Relaxed structures: WVS3Te

In WVS3Te, one S atom in 18 (site 5 of 6) was replaced by P or As. All runs used one cell of 36 atoms, in which the atoms and the lattice relaxed.

WVS3Te (P3m1), spin-polarized, relaxed in r2SCAN+D3(BJ):
{"group": "P3m1", "cell": {"a": 3.263, "c": 25.248}, "sites": [["S", "1a", 0, 0, 0.3043], ["S", "1a", 0, 0, 0.8111], ["S", "1c", "2/3", "1/3", 0.0701], ["S", "1c", "2/3", "1/3", 0.1852], ["S", "1c", "2/3", "1/3", 0.5702], ["S", "1c", "2/3", "1/3", 0.6914], ["Te", "1a", 0, 0, 0.4401], ["Te", "1a", 0, 0, 0.9405], ["V", "1a", 0, 0, 0.1278], ["V", "1c", "2/3", "1/3", 0.8649], ["W", "1a", 0, 0, 0.6308], ["W", "1c", "2/3", "1/3", 0.3635]]}

P substituting for S (site 5 of 6) in WVS3Te (P3m1), 1 in 18, spin-polarized, relaxed in r2SCAN+D3(BJ):
{"group": "P31m", "cell": {"a": 5.681, "c": 25.113}, "sites": [["P", "1a", 0, 0, 0.9122], ["S", "1a", 0, 0, 0.3084], ["S", "1a", 0, 0, 0.4298], ["S", "1a", 0, 0, 0.8285], ["S", "2b", "1/3", "2/3", 0.3084], ["S", "2b", "1/3", "2/3", 0.4298], ["S", "2b", "1/3", "2/3", 0.8137], ["S", "2b", "1/3", "2/3", 0.9326], ["S", "3c", 0, 0.6658, 0.1879], ["S", "3c", 0, 0.6672, 0.6967], ["Te", "3c", 0, 0.6665, 0.5607], ["Te", "3c", 0, 0.6687, 0.0584], ["V", "1a", 0, 0, 0.1348], ["V", "2b", "1/3", "2/3", 0.1338], ["V", "3c", 0, 0.6222, 0.8729], ["W", "1a", 0, 0, 0.6372], ["W", "2b", "1/3", "2/3", 0.6374], ["W", "3c", 0, 0.6667, 0.3691]]}

P substituting for S (site 5 of 6) in WVS3Te (P3m1), 1 in 18, spin-polarized, relaxed in rVV10:
{"group": "P31m", "cell": {"a": 5.769, "c": 25.325}, "sites": [["P", "1a", 0, 0, 0.9123], ["S", "1a", 0, 0, 0.308], ["S", "1a", 0, 0, 0.4302], ["S", "1a", 0, 0, 0.828], ["S", "2b", "1/3", "2/3", 0.308], ["S", "2b", "1/3", "2/3", 0.4302], ["S", "2b", "1/3", "2/3", 0.8129], ["S", "2b", "1/3", "2/3", 0.9326], ["S", "3c", 0, 0.6659, 0.1886], ["S", "3c", 0, 0.6671, 0.6969], ["Te", "3c", 0, 0.6665, 0.5597], ["Te", "3c", 0, 0.6684, 0.0587], ["V", "1a", 0, 0, 0.1359], ["V", "2b", "1/3", "2/3", 0.135], ["V", "3c", 0, 0.6222, 0.8726], ["W", "1a", 0, 0, 0.637], ["W", "2b", "1/3", "2/3", 0.6372], ["W", "3c", 0, 0.6667, 0.3691]]}

As substituting for S (site 5 of 6) in WVS3Te (P3m1), 1 in 18, spin-polarized, relaxed in r2SCAN+D3(BJ):
{"group": "P31m", "cell": {"a": 5.689, "c": 25.125}, "sites": [["As", "1a", 0, 0, 0.923], ["S", "1a", 0, 0, 0.3081], ["S", "1a", 0, 0, 0.4294], ["S", "1a", 0, 0, 0.8337], ["S", "2b", "1/3", "2/3", 0.3081], ["S", "2b", "1/3", "2/3", 0.4294], ["S", "2b", "1/3", "2/3", 0.8125], ["S", "2b", "1/3", "2/3", 0.9323], ["S", "3c", 0, 0.6658, 0.1876], ["S", "3c", 0, 0.6671, 0.696], ["Te", "3c", 0, 0.6665, 0.5602], ["Te", "3c", 0, 0.6688, 0.0584], ["V", "1a", 0, 0, 0.1346], ["V", "2b", "1/3", "2/3", 0.1335], ["V", "3c", 0, 0.6187, 0.8722], ["W", "1a", 0, 0, 0.6366], ["W", "2b", "1/3", "2/3", 0.6368], ["W", "3c", 0, 0.6667, 0.3688]]}

As substituting for S (site 5 of 6) in WVS3Te (P3m1), 1 in 18, spin-polarized, relaxed in rVV10:
{"group": "P31m", "cell": {"a": 5.778, "c": 25.313}, "sites": [["As", "1a", 0, 0, 0.9241], ["S", "1a", 0, 0, 0.3076], ["S", "1a", 0, 0, 0.4297], ["S", "1a", 0, 0, 0.8341], ["S", "2b", "1/3", "2/3", 0.3076], ["S", "2b", "1/3", "2/3", 0.4297], ["S", "2b", "1/3", "2/3", 0.812], ["S", "2b", "1/3", "2/3", 0.9319], ["S", "3c", 0, 0.6658, 0.1882], ["S", "3c", 0, 0.6671, 0.6963], ["Te", "3c", 0, 0.6666, 0.5592], ["Te", "3c", 0, 0.6683, 0.0585], ["V", "1a", 0, 0, 0.1355], ["V", "2b", "1/3", "2/3", 0.1346], ["V", "3c", 0, 0.619, 0.8717], ["W", "1a", 0, 0, 0.6365], ["W", "2b", "1/3", "2/3", 0.6366], ["W", "3c", 0, 0.6667, 0.3686]]}
